Relaxed structures: Pt5Pd2Zn

One point defect at a time was put into Pt5Pd2Zn: Zn vacancy; Pd vacancy; Pt vacancy (next to 4 Pd, 6 Pt and 2 Zn). The perfect cell has 32 atoms. Its lattice was held, and the atoms relaxed.

Pt5Pd2Zn (C2/m), relaxed in r2SCAN:
{"group": "C2/m", "cell": {"a": 5.51, "b": 5.51, "c": 8.327, "beta": 109.32}, "sites": [["Pd", "4i", 0.2467, 0, 0.4933], ["Pt", "2a", 0, 0, 0], ["Pt", "8j", 0.1283, 0.25, 0.7563], ["Zn", "2b", 0, 0.5, 0]]}

Pt5Pd2Zn (C2/m), relaxed in PBEsol:
{"group": "C2/m", "cell": {"a": 5.482, "b": 5.482, "c": 8.26, "beta": 109.38}, "sites": [["Pd", "4i", 0.2472, 0, 0.4944], ["Pt", "2a", 0, 0, 0], ["Pt", "8j", 0.1275, 0.25, 0.7552], ["Zn", "2b", 0, 0.5, 0]]}

A neutral Zn vacancy in Pt5Pd2Zn (C2/m), 32-atom cell, relaxed in r2SCAN:
{"group": "C2/m", "cell": {"a": 11.019, "b": 11.019, "c": 8.327, "beta": 109.32}, "sites": [["Pd", "4i", 0.1266, 0.5, 0.5069], ["Pd", "4i", 0.1269, 0, 0.5067], ["Pd", "8j", 0.1232, 0.2502, 0.4928], ["Pt", "4g", 0, 0.2543, 0], ["Pt", "4i", 0.2457, 0.5, 0.9997], ["Pt", "8j", 0.0629, 0.3766, 0.7583], ["Pt", "8j", 0.0652, 0.1255, 0.7579], ["Pt", "8j", 0.1837, 0.3768, 0.2413], ["Pt", "8j", 0.186, 0.1257, 0.2424], ["Zn", "2a", 0, 0, 0], ["Zn", "4e", 0.25, 0.25, 0]]}

A neutral Zn vacancy in Pt5Pd2Zn (C2/m), 32-atom cell, relaxed in PBEsol:
{"group": "C2/m", "cell": {"a": 10.965, "b": 10.965, "c": 8.26, "beta": 109.38}, "sites": [["Pd", "4i", 0.1263, 0.5, 0.5058], ["Pd", "4i", 0.1265, 0, 0.5055], ["Pd", "8j", 0.1235, 0.2502, 0.4943], ["Pt", "4g", 0, 0.2542, 0], ["Pt", "4i", 0.2457, 0.5, 0.9996], ["Pt", "8j", 0.0626, 0.3766, 0.7572], ["Pt", "8j", 0.0648, 0.1255, 0.7568], ["Pt", "8j", 0.184, 0.3768, 0.2425], ["Pt", "8j", 0.1863, 0.1257, 0.2435], ["Zn", "2a", 0, 0, 0], ["Zn", "4e", 0.25, 0.25, 0]]}

A neutral Pd vacancy in Pt5Pd2Zn (C2/m), 32-atom cell, relaxed in r2SCAN:
31
Lattice="0 -7.7919 0 7.7919 0 0 1.948 -1.948 7.8584" pbc="T T T"
Pt 3.894 -7.79 0.006
Pt 0.003 -3.899 0
Zn 5.839 -1.943 0.013
Pt 1.938 -7.787 1.932
Pt 5.855 -7.787 1.931
Pt 3.891 -5.834 1.932
Pt 7.797 -5.816 1.937
Pt 1.92 -3.901 1.937
Pt 5.873 -3.9 1.933
Pt 3.891 -1.959 1.931
Pt 7.796 -1.977 1.933
Pd 3.897 -7.793 3.873
Pd 7.791 -7.793 3.877
Pd 3.897 -3.895 3.877
Pd 1.888 -5.784 3.996
Pd 5.903 -5.785 3.977
Pd 1.889 -2.007 3.977
Pd 5.906 -2.01 3.973
Pt 1.938 -7.795 5.919
Pt 5.853 -7.795 5.912
Pt 3.899 -5.834 5.919
Pt 7.787 -5.825 5.942
Pt 1.929 -3.891 5.942
Pt 5.863 -3.893 5.935
Pt 3.899 -1.957 5.912
Pt 7.789 -1.968 5.935
Zn 3.9 -7.796 7.841
Pt 1.949 -9.737 7.855
Zn 7.787 -7.796 7.853
Pt 5.841 -5.845 7.855
Zn 3.9 -3.891 7.853

A neutral Pd vacancy in Pt5Pd2Zn (C2/m), 32-atom cell, relaxed in PBEsol:
31
Lattice="0 -7.7531 0 7.7531 0 0 1.9383 -1.9383 7.792" pbc="T T T"
Pt 3.875 -7.752 0.006
Pt 0.002 -3.878 0.002
Zn 5.811 -1.934 0.01
Pt 1.929 -7.749 1.923
Pt 5.825 -7.749 1.922
Pt 3.873 -5.805 1.923
Pt 7.758 -5.787 1.932
Pt 1.911 -3.881 1.932
Pt 5.843 -3.88 1.928
Pt 7.757 -1.966 1.928
Pt 3.873 -1.949 1.922
Pd 3.877 -7.754 3.851
Pd 7.752 -7.754 3.855
Pd 5.866 -5.764 3.934
Pd 3.877 -3.876 3.855
Pd 1.887 -1.989 3.934
Pd 5.869 -1.992 3.931
Pd 1.885 -5.762 3.952
Pt 1.929 -7.756 5.863
Pt 5.823 -7.756 5.856
Pt 3.879 -5.806 5.863
Pt 7.749 -5.794 5.881
Pt 1.918 -3.872 5.881
Pt 5.836 -3.874 5.873
Pt 7.75 -1.96 5.873
Pt 3.88 -1.947 5.856
Pt 1.939 -9.689 7.79
Zn 3.88 -7.757 7.777
Zn 7.749 -7.757 7.785
Pt 5.812 -5.816 7.79
Zn 3.88 -3.872 7.785

A neutral Pt vacancy (next to 4 Pd, 6 Pt and 2 Zn) in Pt5Pd2Zn (C2/m), 32-atom cell, relaxed in r2SCAN:
31
Lattice="0 -7.7919 0 7.7919 0 0 1.948 -1.948 7.8584" pbc="T T T"
Pt 3.89 -7.786 0.006
Pt 7.798 -7.767 0.048
Pt 7.793 -3.911 0.033
Zn 1.887 -5.845 0.075
Zn 5.904 -5.846 0.067
Pt 1.931 -7.785 1.935
Pt 5.861 -7.788 1.928
Pt 3.897 -5.845 1.917
Pt 1.931 -3.902 1.918
Pt 5.867 -3.904 1.912
Pt 3.894 -1.949 1.92
Pt 7.793 -1.947 1.899
Pd 7.791 -7.762 3.841
Pd 7.789 -3.931 3.823
Pd 3.896 -7.781 3.889
Pd 1.918 -5.85 3.928
Pd 5.871 -5.846 3.933
Pd 3.9 -3.907 3.873
Pd 1.929 -1.941 3.976
Pd 5.864 -1.948 3.978
Pt 5.849 -7.788 5.943
Pt 7.797 -5.851 5.923
Pt 1.939 -3.901 5.894
Pt 5.847 -3.901 5.926
Pt 3.888 -1.943 5.946
Pt 1.945 -7.787 5.971
Pt 3.889 -5.847 5.95
Pt 7.799 -1.943 5.965
Zn 3.894 -3.892 7.841
Zn 7.794 -3.894 7.837
Pt 5.847 -5.849 7.856

A neutral Pt vacancy (next to 4 Pd, 6 Pt and 2 Zn) in Pt5Pd2Zn (C2/m), 32-atom cell, relaxed in PBEsol:
31
Lattice="0 -7.7531 0 7.7531 0 0 1.9383 -1.9383 7.792" pbc="T T T"
Pt 3.871 -7.746 0.004
Pt 7.759 -7.732 0.043
Pt 7.754 -3.89 0.031
Zn 1.876 -5.816 0.073
Zn 5.877 -5.818 0.066
Pt 5.829 -7.75 1.92
Pt 1.924 -7.749 1.928
Pt 3.877 -5.816 1.909
Pt 1.924 -3.881 1.913
Pt 5.834 -3.883 1.906
Pt 3.875 -1.939 1.912
Pt 7.754 -1.937 1.896
Pd 7.753 -7.724 3.819
Pd 7.75 -3.911 3.804
Pd 3.877 -7.742 3.864
Pd 1.908 -5.818 3.889
Pd 5.843 -5.817 3.892
Pd 3.881 -3.888 3.851
Pd 1.921 -1.934 3.936
Pd 5.832 -1.937 3.935
Pt 1.929 -3.882 5.843
Pt 1.934 -7.748 5.904
Pt 5.821 -7.749 5.885
Pt 3.871 -5.819 5.89
Pt 7.757 -5.822 5.865
Pt 5.819 -3.882 5.867
Pt 3.87 -1.933 5.886
Pt 7.758 -1.933 5.902
Pt 5.817 -5.821 7.789
Zn 3.875 -3.873 7.777
Zn 7.755 -3.873 7.773
